Relaxed structures: Sr3Zr2SnO9

In Sr3Zr2SnO9, every Sn atom was replaced by Hf or Pb. Each began in the structure of Sr3Zr2SnO9, and the atoms and the lattice relaxed within its symmetry.

Sr3Zr2PbO9 (P4/mmm), unstable to distortion according to a learned potential, relaxed in PBE (VASP):
{"group": "P4/mmm", "cell": {"a": 4.213, "c": 12.594}, "sites": [["O", "1d", 0.5, 0.5, 0.5], ["O", "2f", 0, 0.5, 0], ["O", "2h", 0.5, 0.5, 0.1712], ["O", "4i", 0, 0.5, 0.3362], ["Pb", "1c", 0.5, 0.5, 0], ["Sr", "1b", 0, 0, 0.5], ["Sr", "2g", 0, 0, 0.1688], ["Zr", "2h", 0.5, 0.5, 0.3355]]}
